Relaxed structures: TaZrSe4

The amount of Al in TaZrSe4 was varied, by putting it in place of one Zr atom in cells of 36 and 24 atoms. In each cell the atoms and the lattice relaxed.

TaZrSe4 (C2/c), relaxed in rev-vdW-DF2 (CP2K):
{"group": "C2/c", "cell": {"a": 12.513, "b": 7.271, "c": 6.267, "beta": 90.24}, "sites": [["Se", "8f", 0.1301, 0.1171, 0.4232], ["Se", "8f", 0.1316, 0.3669, 0.9106], ["Ta", "4e", 0, 0.1235, 0.75], ["Zr", "4e", 0, 0.3726, 0.25]]}

Al substituting for Zr in TaZrSe4 (C2/c), 16.7% Al, relaxed in PBE+D3(BJ) (VASP):
36
Lattice="-3.5948 -6.1702 -6.0739 -3.5896 5.9192 -6.3183 7.1695 -0.1206 -6.1876" pbc="T T T"
Ta 0.777 -0.341 -17.122
Se 0.822 -1.903 -14.973
Zr -4.546 -0.27 -13.982
Ta -0.93 -0.288 -13.984
Se -2.652 1.292 -12.903
Se 0.851 1.325 -12.903
Se 2.71 4.148 -12.002
Se 2.636 -1.87 -11.801
Se -4.506 -1.771 -11.765
Se -0.919 -1.731 -11.827
Al -2.721 -0.215 -10.828
Ta 0.965 -0.213 -10.799
Se -4.516 1.357 -9.936
Se 2.647 1.463 -9.865
Se -0.969 -4.567 -9.761
Se -0.923 1.281 -9.829
Se 2.711 -4.6 -9.689
Se -2.75 4.217 -8.901
Se -2.6 -1.731 -8.766
Se 0.922 4.221 -8.834
Se 4.538 -1.852 -8.699
Se 0.863 -1.807 -8.747
Zr -4.459 -0.158 -7.793
Zr 2.701 -0.16 -7.704
Ta -0.814 -0.148 -7.624
Se -2.618 1.5 -6.762
Se 4.524 1.543 -6.774
Se 0.876 1.536 -6.703
Se -2.768 -4.524 -6.612
Se -0.856 -1.786 -5.659
Se 2.629 -1.789 -5.605
Zr 4.444 -0.085 -4.676
Zr -2.63 -0.101 -4.603
Ta 0.878 -0.092 -4.632
Se -0.846 1.589 -3.609
Ta -0.91 -0.034 -1.576

Al substituting for Zr in TaZrSe4 (C2/c), 16.7% Al, relaxed in rev-vdW-DF2 (CP2K):
36
Lattice="-3.6415 -6.3492 -6.1533 -3.6367 6.0971 -6.4067 7.2695 -0.1216 -6.2751" pbc="T T T"
Ta 0.807 -0.344 -17.348
Se 0.828 -1.899 -15.181
Zr -4.597 -0.271 -14.165
Ta -0.941 -0.285 -14.166
Se -2.678 1.298 -13.087
Se 0.864 1.32 -13.077
Se 2.759 4.337 -12.175
Se 2.666 -1.872 -11.96
Se -0.917 -1.735 -11.998
Se -4.571 -1.776 -11.925
Al -2.748 -0.219 -10.976
Ta 0.98 -0.214 -10.954
Se -4.578 1.356 -10.069
Se -0.92 1.281 -9.959
Se 2.679 1.459 -10.006
Se -0.985 -4.752 -9.893
Se 2.762 -4.787 -9.813
Se -2.789 4.407 -9.029
Se 0.945 4.405 -8.955
Se 0.871 -1.799 -8.877
Se -2.632 -1.74 -8.877
Se 4.607 -1.849 -8.816
Zr -4.518 -0.163 -7.9
Ta 6.344 -0.156 -7.869
Zr 2.739 -0.161 -7.813
Ta -0.834 -0.149 -7.744
Se -2.648 1.494 -6.86
Se 4.595 1.539 -6.873
Se 0.878 1.523 -6.793
Se -2.81 -4.714 -6.691
Se -0.859 -1.776 -5.744
Se 2.662 -1.784 -5.679
Zr -2.671 -0.104 -4.668
Ta 0.895 -0.093 -4.698
Zr 4.511 -0.082 -4.739
Se -0.852 1.577 -3.655

Al substituting for Zr in TaZrSe4 (C2/c), 25% Al, relaxed in PBE+D3(BJ) (VASP):
24
Lattice="7.1949 0 0 -3.5974 -6.1293 -6.0521 3.5974 5.9116 -6.3246" pbc="T T T"
Ta 0.874 -0.191 -10.83
Al 4.473 -0.191 -10.83
Se 2.688 1.395 -9.898
Se 6.274 1.347 -9.818
Se 4.567 -1.673 -8.778
Se 0.849 -1.759 -8.737
Zr 2.7 -0.126 -7.707
Ta 6.334 -0.111 -7.627
Se 4.558 1.557 -6.751
Se 8.056 1.546 -6.699
Se 0.97 -4.619 -6.556
Se 4.447 -4.534 -6.597
Se 9.872 4.401 -5.79
Se -0.858 -1.758 -5.66
Se 6.285 4.354 -5.709
Se 2.642 -1.751 -5.594
Ta 0.873 -0.082 -4.641
Zr 4.497 -0.082 -4.641
Se 2.642 1.587 -3.688
Se 6.337 1.594 -3.623
Se 0.861 -1.709 -2.584
Se 4.558 -1.72 -2.532
Ta 6.334 -0.053 -1.656
Zr 2.7 -0.038 -1.576

Al substituting for Zr in TaZrSe4 (C2/c), 25% Al, relaxed in rev-vdW-DF2 (CP2K):
24
Lattice="7.2916 0 0 -3.6458 -6.3122 -6.1377 3.6458 6.0862 -6.4122" pbc="T T T"
Ta 0.9 -0.198 -10.981
Al 4.542 -0.198 -10.981
Se 6.373 1.339 -9.951
Se 2.715 1.393 -10.041
Se 0.854 -1.755 -8.865
Se 4.632 -1.681 -8.892
Zr 2.737 -0.129 -7.821
Ta 6.413 -0.113 -7.744
Se 4.622 1.55 -6.848
Se 8.157 1.533 -6.787
Se 0.986 -4.8 -6.659
Se 4.5 -4.727 -6.686
Se 10.019 4.578 -5.874
Se 6.361 4.523 -5.783
Se -0.866 -1.75 -5.747
Se 2.669 -1.75 -5.675
Ta 0.887 -0.085 -4.706
Zr 4.554 -0.085 -4.706
Se 2.669 1.58 -3.738
Se 6.426 1.58 -3.665
Se 0.865 -1.703 -2.626
Se 4.622 -1.719 -2.564
Ta 6.413 -0.057 -1.668
Zr 2.737 -0.041 -1.592
